Relaxed structures: Li

The crystal structure of Li was changed from bcc to hcp, fcc or R-3m. The composition was held, and the atoms and the lattice relaxed within each structure's symmetry.

Li (Im-3m), relaxed in WC (GPAW):
{"group": "Im-3m", "cell": {"a": 3.459}, "sites": [["Li", "2a", 0, 0, 0]]}

Li (Im-3m), relaxed in r2SCAN-L (VASP):
{"group": "Im-3m", "cell": {"a": 3.311}, "sites": [["Li", "2a", 0, 0, 0]]}

Li (Im-3m), relaxed in HSE03 (VASP):
{"group": "Im-3m", "cell": {"a": 3.452}, "sites": [["Li", "2a", 0, 0, 0]]}

Li (Im-3m), relaxed in LDA (SIESTA):
{"group": "Im-3m", "cell": {"a": 3.347}, "sites": [["Li", "2a", 0, 0, 0]]}

Li (P63/mmc), relaxed in r2SCAN-L (VASP):
{"group": "P6_3/mmc", "cell": {"a": 3.041, "c": 4.943}, "sites": [["Li", "2c", "1/3", "2/3", 0.25]]}

Li (P63/mmc), relaxed in HSE06 (VASP):
{"group": "P6_3/mmc", "cell": {"a": 3.065, "c": 5.041}, "sites": [["Li", "2c", "1/3", "2/3", 0.25]]}

Li (P63/mmc), relaxed in HSE03 (VASP):
{"group": "P6_3/mmc", "cell": {"a": 3.065, "c": 5.039}, "sites": [["Li", "2c", "1/3", "2/3", 0.25]]}

Li (P63/mmc), relaxed in LDA (SIESTA):
{"group": "P6_3/mmc", "cell": {"a": 2.981, "c": 4.902}, "sites": [["Li", "2c", "1/3", "2/3", 0.25]]}

Li (Fm-3m), relaxed in WC (GPAW):
{"group": "Fm-3m", "cell": {"a": 4.354}, "sites": [["Li", "4a", 0, 0, 0]]}

Li (Fm-3m), relaxed in r2SCAN+D3(BJ) (GPAW):
{"group": "Fm-3m", "cell": {"a": 4.319}, "sites": [["Li", "4a", 0, 0, 0]]}

Li (Fm-3m), relaxed in r2SCAN-L (VASP):
{"group": "Fm-3m", "cell": {"a": 4.248}, "sites": [["Li", "4a", 0, 0, 0]]}

Li (Fm-3m), relaxed in HSE06 (VASP):
{"group": "Fm-3m", "cell": {"a": 4.341}, "sites": [["Li", "4a", 0, 0, 0]]}

Li (Fm-3m), relaxed in HSE03 (VASP):
{"group": "Fm-3m", "cell": {"a": 4.34}, "sites": [["Li", "4a", 0, 0, 0]]}

Li (R-3m), relaxed in r2SCAN-L (VASP):
{"group": "R-3m", "cell": {"a": 3.05, "c": 21.803}, "sites": [["Li", "3a", 0, 0, 0], ["Li", "6c", 0, 0, 0.2222]]}

Li (R-3m), relaxed in HSE06 (VASP):
{"group": "R-3m", "cell": {"a": 3.091, "c": 22.289}, "sites": [["Li", "3a", 0, 0, 0], ["Li", "6c", 0, 0, 0.2222]]}

Li (R-3m), relaxed in HSE03 (VASP):
{"group": "R-3m", "cell": {"a": 3.089, "c": 22.309}, "sites": [["Li", "3a", 0, 0, 0], ["Li", "6c", 0, 0, 0.2222]]}
